Relaxed structures: Y

One point defect at a time was put into pure Y: Y interstitial; C interstitial. The perfect cell has 36 atoms. Its lattice was held, and the atoms relaxed.

A neutral Y interstitial in Y (P63/mmc), 36-atom cell, relaxed in PBEsol (VASP):
{"group": "P-3m1", "cell": {"a": 10.777, "c": 11.186}, "sites": [["Y", "1b", 0, 0, 0.5], ["Y", "6i", 0.1096, 0.5548, 0.1313], ["Y", "6i", 0.111, 0.2221, 0.1237], ["Y", "6i", 0.1152, 0.5576, 0.6253], ["Y", "6i", 0.1301, 0.2602, 0.6407], ["Y", "6i", 0.2195, 0.4389, 0.3766], ["Y", "6i", 0.225, 0.4501, 0.8832]]}

A neutral C interstitial in Y (P63/mmc), 36-atom cell, relaxed in PBEsol (VASP):
{"group": "P-3m1", "cell": {"a": 10.777, "c": 11.186}, "sites": [["C", "1b", 0, 0, 0.5], ["Y", "6i", 0.1072, 0.2145, 0.6227], ["Y", "6i", 0.1095, 0.5548, 0.6241], ["Y", "6i", 0.1103, 0.5552, 0.1249], ["Y", "6i", 0.1119, 0.2238, 0.123], ["Y", "6i", 0.2225, 0.445, 0.8761], ["Y", "6i", 0.2242, 0.4484, 0.373]]}
